Relaxed structures: Sr2CdWO6

In Sr2CdWO6, every Sr atom was replaced by Mg, Zn or Pb. Each began in the structure of Sr2CdWO6, and the atoms and the lattice relaxed within its symmetry.

Mg2CdWO6 (Imm2), relaxed in PBEsol:
{"group": "Imm2", "cell": {"a": 6.044, "b": 6.349, "c": 7.752}, "sites": [["Cd", "2b", 0, 0.5, 0.8679], ["Mg", "4d", 0, 0.2653, 0.3471], ["O", "4c", 0.186, 0, 0.2841], ["O", "4c", 0.2421, 0.5, 0.4132], ["O", "4d", 0, 0.2847, 0.0936], ["W", "2a", 0, 0, 0.0463]]}

Zn2CdWO6 (Imm2), unstable to distortion according to a learned potential, relaxed in PBEsol:
{"group": "Imm2", "cell": {"a": 5.991, "b": 6.265, "c": 7.961}, "sites": [["Cd", "2b", 0, 0.5, 0.8764], ["O", "4c", 0.1896, 0, 0.2784], ["O", "4c", 0.2408, 0.5, 0.4148], ["O", "4d", 0, 0.2864, 0.0957], ["W", "2a", 0, 0, 0.0461], ["Zn", "4d", 0, 0.2672, 0.3449]]}

Pb2CdWO6 (Imm2), unstable to distortion according to a learned potential, relaxed in PBEsol:
{"group": "Imm2", "cell": {"a": 6.137, "b": 8.098, "c": 5.916}, "sites": [["Cd", "2b", 0, 0.5, 0.9848], ["O", "4c", 0.2029, 0, 0.2904], ["O", "4c", 0.2298, 0, 0.8061], ["O", "4d", 0, 0.2315, 0.0559], ["Pb", "4d", 0, 0.2212, 0.4501], ["W", "2a", 0, 0, 0]]}
